Relaxed structures: Sr2Ag

In Sr2Ag, one Sr atom in 24 (3-fold site) was replaced by K or Ba. All runs used one cell of 36 atoms, in which the atoms and the lattice relaxed.

Sr2Ag (C2/m), relaxed in r2SCAN:
{"group": "C2/m", "cell": {"a": 14.358, "b": 4.36, "c": 9.591, "beta": 127.25}, "sites": [["Ag", "4i", 0.1124, 0.5, 0.6737], ["Sr", "4i", 0.0807, 0, 0.3804], ["Sr", "4i", 0.1751, 0.5, 0.0844]]}

Sr2Ag (C2/m), relaxed in HSE03:
{"group": "C2/m", "cell": {"a": 14.341, "b": 4.408, "c": 9.67, "beta": 126.73}, "sites": [["Ag", "4i", 0.1137, 0.5, 0.6724], ["Sr", "4i", 0.0811, 0, 0.3781], ["Sr", "4i", 0.1738, 0.5, 0.0832]]}

Sr2Ag (C2/m), relaxed in HSE06:
{"group": "C2/m", "cell": {"a": 14.353, "b": 4.408, "c": 9.679, "beta": 126.76}, "sites": [["Ag", "4i", 0.1135, 0.5, 0.6721], ["Sr", "4i", 0.0811, 0, 0.3781], ["Sr", "4i", 0.1739, 0.5, 0.0833]]}

K substituting for Sr (3-fold site) in Sr2Ag (C2/m), 1 in 24, relaxed in r2SCAN:
36
Lattice="-1.421 6.5735 -7.6449 -1.421 -6.5735 -7.6449 -14.3054 0 0.1133" pbc="T T T"
Sr -7.941 -0.011 -14.613
Ag -13.43 -0.009 -12.722
Ag -6.463 -2.191 -12.63
Sr -10.966 -2.191 -12.329
Sr -3.909 -0.009 -12.346
Sr -11.007 2.2 -12.331
Sr -14.668 -2.191 -10.463
Sr -7.595 0.017 -10.479
Sr -14.664 2.152 -10.476
Ag -12.199 -4.379 -10.076
Ag -5.132 -2.191 -10.085
Ag -12.199 -0.004 -10.076
Ag -5.153 2.136 -10.14
Ag -12.257 4.382 -10.059
Sr -3.439 -4.35 -8.281
Sr -3.439 -0.032 -8.281
K -3.341 4.382 -8.278
Sr -10.604 -2.191 -8.211
Sr -10.592 2.197 -8.225
Sr -6.559 -2.191 -6.959
Sr -6.52 2.202 -6.969
Sr -13.703 -4.386 -6.895
Sr -13.703 0.003 -6.895
Sr -13.671 4.382 -6.887
Ag -4.916 -4.384 -5.135
Ag -12.062 -2.191 -5.057
Ag -4.916 0.002 -5.135
Ag -12.009 2.2 -5.077
Sr -2.469 -2.191 -4.706
Sr -9.586 -0.009 -4.686
Sr -2.488 2.2 -4.701
Sr -6.157 -2.191 -2.879
Sr -13.243 0.039 -2.831
Sr -6.174 2.174 -2.835
Ag -3.732 0.055 -2.495
Sr -9.171 -0.006 -0.58

K substituting for Sr (3-fold site) in Sr2Ag (C2/m), 1 in 24, relaxed in PBEsol:
36
Lattice="-1.397 6.486 -7.5306 -1.397 -6.486 -7.5306 -13.8794 0 0.0774" pbc="T T T"
Sr -7.735 -0.014 -14.424
Ag -13.085 -0.009 -12.551
Ag -6.347 -2.162 -12.444
Sr -10.641 -2.162 -12.18
Sr -3.811 -0.011 -12.182
Sr -10.689 2.172 -12.18
Sr -14.271 -2.162 -10.325
Sr -7.416 0.021 -10.318
Sr -14.275 2.123 -10.336
Ag -11.828 -4.322 -9.957
Ag -4.982 -2.162 -9.95
Ag -11.828 -0.002 -9.957
Ag -4.989 2.11 -10.002
Ag -11.891 4.324 -9.94
Sr -3.359 -4.29 -8.153
Sr -3.359 -0.034 -8.153
Sr -10.309 -2.162 -8.096
Sr -10.297 2.17 -8.11
K -3.247 4.324 -8.144
Sr -6.38 -2.162 -6.877
Sr -6.338 2.176 -6.893
Sr -13.309 -4.33 -6.835
Sr -13.309 0.006 -6.835
Sr -13.282 4.324 -6.825
Ag -4.815 -4.324 -5.058
Ag -4.815 0 -5.058
Ag -11.746 -2.162 -5
Ag -11.688 2.171 -5.021
Sr -2.387 -2.162 -4.657
Sr -2.414 2.173 -4.652
Sr -9.292 -0.01 -4.649
Sr -5.992 -2.162 -2.833
Sr -12.878 0.039 -2.805
Sr -6.019 2.141 -2.788
Ag -3.592 0.052 -2.471
Sr -8.9 -0.008 -0.58

K substituting for Sr (3-fold site) in Sr2Ag (C2/m), 1 in 24, relaxed in HSE06:
36
Lattice="-1.4293 6.658 -7.7618 -1.4293 -6.658 -7.7618 -14.2768 0 0.0942" pbc="T T T"
Sr -7.959 -0.008 -14.852
Ag -13.45 -0.009 -12.918
Ag -6.506 -2.219 -12.819
Sr -10.937 -2.219 -12.551
Sr -3.898 -0.007 -12.557
Sr -10.983 2.228 -12.553
Sr -14.673 -2.219 -10.62
Sr -7.613 0.02 -10.627
Sr -14.673 2.179 -10.632
Ag -12.159 -4.436 -10.259
Ag -5.112 -2.219 -10.262
Ag -12.159 -0.002 -10.259
Ag -5.122 2.168 -10.312
Ag -12.22 4.439 -10.242
Sr -3.435 -4.402 -8.404
Sr -3.435 -0.037 -8.404
Sr -10.573 2.226 -8.355
K -3.334 4.439 -8.397
Sr -10.584 -2.219 -8.343
Sr -6.568 -2.219 -7.079
Sr -6.53 2.227 -7.09
Sr -13.695 -4.444 -7.026
Sr -13.695 0.005 -7.026
Sr -13.667 4.439 -7.017
Ag -4.944 -4.437 -5.203
Ag -4.944 -0.001 -5.203
Ag -12.021 2.229 -5.156
Ag -12.074 -2.219 -5.137
Sr -2.447 -2.219 -4.814
Sr -9.553 -0.009 -4.791
Sr -2.468 2.226 -4.795
Sr -6.171 -2.219 -2.912
Sr -13.244 0.04 -2.87
Sr -6.184 2.199 -2.865
Ag -3.692 0.051 -2.55
Sr -9.144 -0.006 -0.594

Ba substituting for Sr (3-fold site) in Sr2Ag (C2/m), 1 in 24, relaxed in r2SCAN:
36
Lattice="-1.4366 6.5483 -7.6407 -1.4366 -6.5483 -7.6407 -14.4129 0 0.1055" pbc="T T T"
Sr -8.064 0.009 -14.591
Ag -13.554 0.004 -12.712
Sr -11.102 -2.183 -12.315
Sr -3.904 0.012 -12.322
Sr -11.106 2.187 -12.321
Sr -14.792 -2.183 -10.457
Sr -7.633 0.001 -10.503
Sr -14.774 2.174 -10.471
Ag -12.325 -4.361 -10.065
Ag -5.158 -2.183 -10.101
Ag -12.325 -0.004 -10.065
Ag -5.191 2.154 -10.115
Ag -12.331 4.366 -10.066
Sr -3.474 -4.349 -8.269
Sr -3.474 -0.016 -8.269
Ba -3.445 4.366 -8.255
Sr -10.683 -2.183 -8.217
Sr -10.681 2.179 -8.225
Sr -6.608 -2.183 -6.969
Sr -6.628 2.174 -6.95
Sr -13.816 -4.371 -6.903
Sr -13.816 0.006 -6.903
Sr -13.771 4.366 -6.889
Ag -4.954 -4.373 -5.129
Ag -12.129 -2.183 -5.079
Ag -4.954 0.008 -5.129
Ag -12.118 2.179 -5.071
Ag -4.975 4.366 -5.074
Sr -2.502 -2.183 -4.736
Sr -9.669 -0.004 -4.68
Sr -2.468 2.17 -4.681
Sr -6.195 -2.183 -2.883
Sr -6.196 2.182 -2.863
Sr -13.338 0.009 -2.83
Ag -3.754 0.028 -2.474
Sr -9.244 0.004 -0.584

Ba substituting for Sr (3-fold site) in Sr2Ag (C2/m), 1 in 24, relaxed in PBEsol:
36
Lattice="-1.4141 6.4526 -7.5236 -1.4141 -6.4526 -7.5236 -13.9973 0 0.0683" pbc="T T T"
Sr -7.864 0.006 -14.398
Ag -13.222 0.002 -12.539
Sr -10.792 -2.151 -12.162
Sr -3.809 0.007 -12.156
Sr -10.797 2.155 -12.165
Sr -14.407 -2.151 -10.317
Sr -7.459 0 -10.343
Sr -14.398 2.143 -10.328
Ag -5.012 -2.151 -9.958
Ag -5.035 2.125 -9.973
Ag -11.968 -4.299 -9.942
Ag -11.968 -0.003 -9.942
Ag -11.98 4.302 -9.941
Sr -3.394 -4.291 -8.135
Sr -10.392 -2.151 -8.1
Sr -3.394 -0.011 -8.135
Sr -10.394 2.15 -8.106
Ba -3.365 4.302 -8.12
Sr -6.431 -2.151 -6.885
Sr -6.45 2.145 -6.874
Sr -13.431 -4.307 -6.842
Sr -13.431 0.005 -6.842
Sr -13.402 4.302 -6.83
Ag -4.85 -4.31 -5.052
Ag -4.85 0.009 -5.052
Ag -11.817 -2.151 -5.021
Ag -11.807 2.149 -5.016
Ag -4.874 4.302 -5.005
Sr -2.42 -2.151 -4.673
Sr -9.383 -0.004 -4.641
Sr -2.394 2.143 -4.633
Sr -6.037 -2.151 -2.835
Sr -12.984 0.008 -2.804
Sr -6.045 2.151 -2.82
Ag -3.621 0.026 -2.449
Sr -8.98 0.001 -0.583

Ba substituting for Sr (3-fold site) in Sr2Ag (C2/m), 1 in 24, relaxed in HSE03:
36
Lattice="-1.4443 6.6218 -7.7577 -1.4443 -6.6218 -7.7577 -14.3985 0 0.09" pbc="T T T"
Sr -8.086 0.011 -14.831
Ag -13.58 0.004 -12.908
Sr -11.085 -2.207 -12.532
Sr -3.896 0.01 -12.534
Sr -11.087 2.21 -12.537
Sr -7.662 -0.002 -10.652
Sr -14.809 -2.207 -10.612
Sr -14.79 2.198 -10.627
Ag -5.143 -2.207 -10.27
Ag -5.175 2.177 -10.286
Ag -12.297 -4.409 -10.242
Ag -12.297 -0.005 -10.242
Ag -12.302 4.415 -10.242
Sr -3.47 -4.399 -8.391
Sr -3.47 -0.015 -8.391
Sr -10.669 2.204 -8.35
Ba -3.443 4.415 -8.381
Sr -10.67 -2.207 -8.342
Sr -6.621 -2.207 -7.089
Sr -6.641 2.197 -7.073
Sr -13.82 -4.42 -7.032
Sr -13.82 0.006 -7.032
Sr -13.779 4.415 -7.018
Ag -4.983 -4.422 -5.201
Ag -12.144 -2.207 -5.159
Ag -4.983 0.008 -5.201
Ag -12.136 2.203 -5.15
Ag -5.001 4.415 -5.152
Sr -2.483 -2.207 -4.829
Sr -9.642 -0.003 -4.78
Sr -2.452 2.197 -4.776
Sr -6.209 -2.207 -2.911
Sr -13.346 0.009 -2.869
Sr -6.218 2.209 -2.895
Ag -3.73 0.03 -2.528
Sr -9.225 0.004 -0.593

Ba substituting for Sr (3-fold site) in Sr2Ag (C2/m), 1 in 24, relaxed in HSE06:
36
Lattice="-1.4432 6.6237 -7.7607 -1.4432 -6.6237 -7.7607 -14.4117 0 0.0946" pbc="T T T"
Sr -8.089 0.012 -14.833
Ag -13.587 0.004 -12.907
Sr -11.093 -2.208 -12.534
Sr -3.896 0.011 -12.538
Sr -11.094 2.211 -12.539
Sr -7.665 -0.002 -10.655
Sr -14.818 -2.208 -10.612
Sr -14.799 2.199 -10.627
Ag -5.145 -2.208 -10.275
Ag -5.178 2.178 -10.29
Ag -12.307 -4.41 -10.244
Ag -12.307 -0.006 -10.244
Ag -12.31 4.416 -10.245
Sr -3.47 -4.4 -8.394
Sr -3.47 -0.015 -8.394
Sr -10.677 2.204 -8.352
Ba -3.446 4.416 -8.385
Sr -10.677 -2.208 -8.344
Sr -6.625 -2.208 -7.09
Sr -6.646 2.196 -7.073
Sr -13.831 -4.421 -7.03
Sr -13.831 0.005 -7.03
Sr -13.788 4.416 -7.016
Ag -4.985 -4.423 -5.2
Ag -12.152 -2.208 -5.156
Ag -4.985 0.007 -5.2
Ag -5.002 4.416 -5.152
Ag -12.144 2.204 -5.147
Sr -2.485 -2.208 -4.831
Sr -9.651 -0.003 -4.779
Sr -2.453 2.197 -4.777
Sr -6.214 -2.208 -2.911
Sr -13.356 0.009 -2.866
Sr -6.222 2.21 -2.894
Ag -3.735 0.03 -2.529
Sr -9.233 0.004 -0.591
